Relaxed structures: YbAuIn2

Films of YbAuIn2 with (001) faces were cut to different thicknesses. Each has the bulk's composition, and bare surfaces. The in-plane lattice was held at the bulk's, and all atoms relaxed.

YbAuIn2 (Cmcm), relaxed in PBEsol:
{"group": "Cmcm", "cell": {"a": 4.51, "b": 10.666, "c": 7.518}, "sites": [["Au", "4c", 0, 0.2108, 0.25], ["In", "8f", 0, 0.3669, 0.5494], ["Yb", "4c", 0, 0.0764, 0.75]]}

The (001) surface of YbAuIn2 (Cmcm), 3.8 Å film, relaxed in PBEsol:
4
Lattice="5.7905 0 0 -1.7565 4.1541 0 0 0 16.0174" pbc="T T F"
In 3.6 1.522 6.476
Yb 0.762 0.322 8.009
Au 1.959 3.277 8.009
In 3.6 1.522 9.541

The (001) surface of YbAuIn2 (Cmcm), 7.5 Å film, relaxed in PBEsol:
8
Lattice="5.7905 0 0 -1.7565 4.1541 0 0 0 19.7769" pbc="T T F"
In 4.098 1.733 6.648
Yb 1.035 0.437 7.748
Au 2.204 3.38 7.989
In 3.579 1.513 9.693
In 0.455 2.641 10.084
Au 1.83 0.774 11.788
Yb 2.999 3.717 12.029
In -0.064 2.421 13.129

The (001) surface of YbAuIn2 (Cmcm), 11.3 Å film, relaxed in PBEsol:
12
Lattice="5.7905 0 0 -1.7565 4.1541 0 0 0 23.5365" pbc="T T F"
In 3.75 1.586 6.445
Yb 0.77 0.326 7.854
Au 1.925 3.262 7.876
In 3.521 1.489 9.482
In 0.391 2.614 10.202
Au 2.055 0.869 11.768
Yb 3.287 3.838 11.768
In 0.391 2.614 13.334
In 3.521 1.489 14.054
Yb 0.77 0.326 15.683
Au 1.925 3.262 15.66
In 3.75 1.586 17.091

The (001) surface of YbAuIn2 (Cmcm), 15.0 Å film, relaxed in PBEsol:
16
Lattice="5.7905 0 0 -1.7565 4.1541 0 0 0 27.296" pbc="T T F"
In 3.881 1.641 6.481
Yb 0.878 0.371 7.828
Au 2.034 3.308 7.898
In 3.595 1.52 9.515
In 0.464 2.645 10.176
Au 2.092 0.884 11.763
Yb 3.315 3.85 11.795
In 0.429 2.63 13.244
In 3.605 1.524 14.052
Yb 0.719 0.304 15.501
Au 1.942 3.27 15.533
In 3.57 1.509 17.12
In 0.439 2.634 17.781
Au 2 0.846 19.398
Yb 3.156 3.783 19.468
In 0.153 2.513 20.815
